Relaxed structures: CdSe

The outermost plane of Se on both faces of a (10-10) film of CdSe was replaced by S or Te. The film has 12 atoms in its cell. They relaxed, at the in-plane lattice that an earlier step gave it.

A (10-10) film of CdSe, about 11 Å thick, relaxed in PBEsol (VASP):
12
Lattice="4.3083 0 0 0 7.0301 0 0 0 21.7065" pbc="T T F"
Se 2.154 4.322 6.235
Cd 2.154 6.671 7.164
Cd 0 3.663 7.571
Se 0 0.96 7.814
Se 0 4.478 10.126
Cd 0 0.099 10.34
Cd 2.154 3.614 11.367
Se 2.154 0.963 11.58
Se 2.154 4.475 13.892
Cd 2.154 0.148 14.136
Cd 0 3.156 14.543
Se 0 0.807 15.472

A (10-10) film of CdSe, about 11 Å thick, relaxed in LDA (CP2K):
12
Lattice="4.3083 0 0 0 7.0301 0 0 0 21.7065" pbc="T T F"
Se 2.154 4.311 6.357
Cd 2.154 6.674 7.217
Cd 0 3.658 7.67
Se 0 0.963 7.817
Se 0 4.489 10.19
Cd 0 0.098 10.321
Cd 2.154 3.613 11.385
Se 2.154 0.974 11.516
Se 2.154 4.478 13.889
Cd 2.154 0.143 14.037
Cd 0 3.159 14.489
Se 0 0.796 15.349

A (10-10) film of CdSe, about 11 Å thick, with S for the outermost Se, relaxed in PBEsol (VASP):
12
Lattice="4.3083 0 0 0 7.0301 0 0 0 22.2391" pbc="T T F"
S 2.154 4.324 6.736
Cd 2.154 6.626 7.468
Cd 0 3.662 7.86
Se 0 0.951 8.037
Se 0 4.502 10.418
Cd 0 0.129 10.582
Cd 2.154 3.644 11.658
Se 2.154 0.987 11.821
Se 2.154 4.466 14.202
Cd 2.154 0.147 14.379
Cd 0 3.111 14.771
S 0 0.809 15.503

A (10-10) film of CdSe, about 11 Å thick, with S for the outermost Se, relaxed in LDA (CP2K):
12
Lattice="4.3083 0 0 0 7.0301 0 0 0 22.2391" pbc="T T F"
S 2.154 4.32 6.849
Cd 2.154 6.631 7.527
Se 0 0.954 8.045
Cd 0 3.652 7.958
Se 0 4.511 10.479
Cd 0 0.125 10.568
Cd 2.154 3.64 11.672
Se 2.154 0.996 11.761
Se 2.154 4.469 14.194
Cd 2.154 0.136 14.282
Cd 0 3.116 14.712
S 0 0.805 15.39

A (10-10) film of CdSe, about 11 Å thick, with Te for the outermost Se, relaxed in PBEsol (VASP):
12
Lattice="4.3083 0 0 0 7.0301 0 0 0 22.2391" pbc="T T F"
Te 2.154 4.322 6.195
Cd 2.154 6.744 7.368
Cd 0 3.654 7.807
Se 0 0.971 8.14
Se 0 4.446 10.359
Cd 0 0.056 10.641
Cd 2.154 3.571 11.598
Se 2.154 0.931 11.88
Se 2.154 4.486 14.099
Cd 2.154 0.139 14.432
Cd 0 3.229 14.872
Te 0 0.807 16.044

A (10-10) film of CdSe, about 11 Å thick, with Te for the outermost Se, relaxed in LDA (CP2K):
12
Lattice="4.3083 0 0 0 7.0301 0 0 0 22.2391" pbc="T T F"
Te 2.154 4.312 6.305
Cd 2.154 6.754 7.42
Cd 0 3.647 7.896
Se 0 0.975 8.152
Se 0 4.454 10.417
Cd 0 0.052 10.629
Cd 2.154 3.567 11.61
Se 2.154 0.939 11.822
Se 2.154 4.49 14.087
Cd 2.154 0.132 14.343
Cd 0 3.239 14.819
Te 0 0.797 15.934
